Relaxed structures: Ti5Mo3

In Ti5Mo3, every Ti atom was replaced by V, Nb or Ta. Each began in the structure of Ti5Mo3, and the atoms and the lattice relaxed within its symmetry.

Ti5Mo3 (Pmm2), relaxed in optB86b-vdW (VASP):
{"group": "Pmm2", "cell": {"a": 3.16, "b": 6.321, "c": 6.435}, "sites": [["Mo", "1b", 0, 0.5, 0.4774], ["Mo", "2h", 0.5, 0.2531, 0.2382], ["Ti", "1a", 0, 0, 0.4597], ["Ti", "1a", 0, 0, 0.9993], ["Ti", "1b", 0, 0.5, 0.0003], ["Ti", "2h", 0.5, 0.2609, 0.7246]]}

Ti5Mo3 (Pmm2), relaxed in OFR2 (VASP):
{"group": "Pmm2", "cell": {"a": 3.159, "b": 6.321, "c": 6.449}, "sites": [["Mo", "1b", 0, 0.5, 0.4757], ["Mo", "2h", 0.5, 0.2534, 0.2392], ["Ti", "1a", 0, 0, 0.0008], ["Ti", "1a", 0, 0, 0.4589], ["Ti", "1b", 0, 0.5, 0.0019], ["Ti", "2h", 0.5, 0.263, 0.7234]]}

V5Mo3 (Pmm2), relaxed in PBEsol (our DFT code):
{"group": "Pmm2", "cell": {"a": 3.02, "b": 6.041, "c": 6.034}, "sites": [["Mo", "1b", 0, 0.5, 0.4907], ["Mo", "2h", 0.5, 0.2477, 0.2304], ["V", "1a", 0, 0, 0.4827], ["V", "1a", 0, 0, 0.976], ["V", "1b", 0, 0.5, 0.9827], ["V", "2h", 0.5, 0.248, 0.7348]]}

V5Mo3 (Pmm2), relaxed in r2SCAN+SOC (our DFT code):
{"group": "Pmm2", "cell": {"a": 3.044, "b": 6.084, "c": 6.076}, "sites": [["Mo", "1b", 0, 0.5, 0.4907], ["Mo", "2h", 0.5, 0.248, 0.2306], ["V", "1a", 0, 0, 0.4816], ["V", "1a", 0, 0, 0.9762], ["V", "1b", 0, 0.5, 0.9839], ["V", "2h", 0.5, 0.2483, 0.7344]]}

V5Mo3 (Pmm2), relaxed in HSE06 (our DFT code):
{"group": "Pmm2", "cell": {"a": 3.025, "b": 6.046, "c": 6.041}, "sites": [["Mo", "1b", 0, 0.5, 0.4915], ["Mo", "2h", 0.5, 0.2479, 0.2305], ["V", "1a", 0, 0, 0.4815], ["V", "1a", 0, 0, 0.9751], ["V", "1b", 0, 0.5, 0.9841], ["V", "2h", 0.5, 0.2482, 0.7346]]}

Nb5Mo3 (Pmm2), relaxed in PBEsol (our DFT code):
{"group": "Pmm2", "cell": {"a": 3.199, "b": 6.42, "c": 6.452}, "sites": [["Mo", "1b", 0, 0.5, 0.4782], ["Mo", "2h", 0.5, 0.2529, 0.2358], ["Nb", "1a", 0, 0, 0.4749], ["Nb", "1a", 0, 0, 0.9876], ["Nb", "1b", 0, 0.5, 0.9907], ["Nb", "2h", 0.5, 0.2532, 0.7297]]}

Nb5Mo3 (Pmm2), relaxed in r2SCAN+SOC (our DFT code):
{"group": "Pmm2", "cell": {"a": 3.223, "b": 6.466, "c": 6.523}, "sites": [["Mo", "1b", 0, 0.5, 0.4776], ["Mo", "2h", 0.5, 0.2532, 0.2364], ["Nb", "1a", 0, 0, 0.4734], ["Nb", "1a", 0, 0, 0.9882], ["Nb", "1b", 0, 0.5, 0.9922], ["Nb", "2h", 0.5, 0.2537, 0.7292]]}

Nb5Mo3 (Pmm2), relaxed in HSE06 (our DFT code):
{"group": "Pmm2", "cell": {"a": 3.211, "b": 6.433, "c": 6.488}, "sites": [["Mo", "1b", 0, 0.5, 0.4775], ["Mo", "2h", 0.5, 0.2534, 0.2366], ["Nb", "1a", 0, 0, 0.4725], ["Nb", "1a", 0, 0, 0.988], ["Nb", "1b", 0, 0.5, 0.9933], ["Nb", "2h", 0.5, 0.254, 0.729]]}

Ta5Mo3 (Pmm2), relaxed in optB86b-vdW (VASP):
{"group": "Pmm2", "cell": {"a": 3.211, "b": 6.451, "c": 6.533}, "sites": [["Mo", "1b", 0, 0.5, 0.4777], ["Mo", "2h", 0.5, 0.253, 0.2366], ["Ta", "1a", 0, 0, 0.4714], ["Ta", "1a", 0, 0, 0.9888], ["Ta", "1b", 0, 0.5, 0.9939], ["Ta", "2h", 0.5, 0.2545, 0.7287]]}

Ta5Mo3 (Pmm2), relaxed in OFR2 (VASP):
{"group": "Pmm2", "cell": {"a": 3.202, "b": 6.435, "c": 6.514}, "sites": [["Mo", "1b", 0, 0.5, 0.4777], ["Mo", "2h", 0.5, 0.253, 0.2367], ["Ta", "1a", 0, 0, 0.4711], ["Ta", "1a", 0, 0, 0.9889], ["Ta", "1b", 0, 0.5, 0.9942], ["Ta", "2h", 0.5, 0.2547, 0.7286]]}

Ta5Mo3 (Pmm2), relaxed in r2SCAN+SOC (our DFT code):
{"group": "Pmm2", "cell": {"a": 3.215, "b": 6.455, "c": 6.552}, "sites": [["Mo", "1b", 0, 0.5, 0.4775], ["Mo", "2h", 0.5, 0.2532, 0.237], ["Ta", "1a", 0, 0, 0.4699], ["Ta", "1a", 0, 0, 0.9893], ["Ta", "1b", 0, 0.5, 0.9952], ["Ta", "2h", 0.5, 0.255, 0.7283]]}

V5Mo3 (Pmm2), held on the lattice of Ti5Mo3, relaxed in r2SCAN (our DFT code):
{"group": "Pmm2", "cell": {"a": 3.176, "b": 6.354, "c": 6.48}, "sites": [["Mo", "1b", 0, 0.5, 0.4872], ["Mo", "2h", 0.5, 0.2492, 0.2329], ["V", "1a", 0, 0, 0.4744], ["V", "1a", 0, 0, 0.9817], ["V", "1b", 0, 0.5, 0.9886], ["V", "2h", 0.5, 0.2515, 0.7324]]}

V5Mo3 (Pmm2), held on the lattice of Ti5Mo3, relaxed in PBEsol (our DFT code):
{"group": "Pmm2", "cell": {"a": 3.144, "b": 6.293, "c": 6.41}, "sites": [["Mo", "1b", 0, 0.5, 0.4872], ["Mo", "2h", 0.5, 0.2489, 0.2325], ["V", "1a", 0, 0, 0.4767], ["V", "1a", 0, 0, 0.9811], ["V", "1b", 0, 0.5, 0.9866], ["V", "2h", 0.5, 0.2507, 0.733]]}

V5Mo3 (Pmm2), held on the lattice of Ti5Mo3, relaxed in r2SCAN+SOC (our DFT code):
{"group": "Pmm2", "cell": {"a": 3.176, "b": 6.355, "c": 6.481}, "sites": [["Mo", "1b", 0, 0.5, 0.4872], ["Mo", "2h", 0.5, 0.2492, 0.2329], ["V", "1a", 0, 0, 0.4745], ["V", "1a", 0, 0, 0.9817], ["V", "1b", 0, 0.5, 0.9884], ["V", "2h", 0.5, 0.2514, 0.7324]]}

V5Mo3 (Pmm2), held on the lattice of Ti5Mo3, relaxed in HSE06 (our DFT code):
{"group": "Pmm2", "cell": {"a": 3.167, "b": 6.343, "c": 6.489}, "sites": [["Mo", "1b", 0, 0.5, 0.4912], ["Mo", "2h", 0.5, 0.2486, 0.2332], ["V", "1a", 0, 0, 0.4678], ["V", "1a", 0, 0, 0.9788], ["V", "1b", 0, 0.5, 0.9927], ["V", "2h", 0.5, 0.253, 0.7328]]}
